Relaxed structures: TiAl4

The outermost plane of Al on both faces of a (001) film of TiAl4 was replaced by Ni, Ga or Pt. The film has 10 atoms in its cell. They relaxed, at the in-plane lattice that an earlier step gave it.

A (001) film of TiAl4, about 10 Å thick ({310} on the underlying cubic axes), relaxed in PBE (GPAW):
10
Lattice="3.2774 0 0 -1.6387 4.8793 0 0 0 22.199" pbc="T T F"
Al 1.639 3.426 6.769
Al 0 1.389 7.315
Ti 0 4.526 8.706
Al 1.639 2.361 9.36
Al 0 0.574 10.758
Al 0 3.418 11.441
Al 1.639 1.631 12.839
Ti 1.639 4.345 13.493
Al 0 2.602 14.884
Al 1.639 0.566 15.43

A (001) film of TiAl4, about 10 Å thick ({310} on the underlying cubic axes), with Ni for the outermost Al, relaxed in PBE (GPAW):
10
Lattice="3.2774 0 0 -1.6387 4.8793 0 0 0 21.6418" pbc="T T F"
Al 0 1.434 6.922
Ni 1.639 3.41 6.919
Ti 0 4.491 8.383
Al 1.639 2.33 9.096
Al 0 0.592 10.48
Al 0 3.4 11.162
Al 1.639 1.662 12.546
Ti 1.639 4.381 13.259
Ni 1.639 0.582 14.722
Al 0 2.558 14.719

A (001) film of TiAl4, about 10 Å thick ({310} on the underlying cubic axes), with Ga for the outermost Al, relaxed in PBE (GPAW):
10
Lattice="3.2774 0 0 -1.6387 4.8793 0 0 0 21.6418" pbc="T T F"
Ga 1.639 3.434 6.451
Al 0 1.424 7.069
Ti 0 4.517 8.417
Al 1.639 2.357 9.096
Al 0 0.564 10.469
Al 0 3.428 11.173
Al 1.639 1.635 12.546
Ti 1.639 4.354 13.224
Al 0 2.568 14.572
Ga 1.639 0.558 15.19

A (001) film of TiAl4, about 10 Å thick ({310} on the underlying cubic axes), with Pt for the outermost Al, relaxed in PBE (GPAW):
10
Lattice="3.2774 0 0 -1.6387 4.8793 0 0 0 21.6418" pbc="T T F"
Pt 1.639 3.43 6.738
Al 0 1.351 6.758
Ti 0 4.517 8.421
Al 1.639 2.297 9.048
Al 0 0.597 10.509
Al 0 3.395 11.133
Al 1.639 1.695 12.594
Ti 1.639 4.354 13.221
Pt 1.639 0.562 14.904
Al 0 2.641 14.884
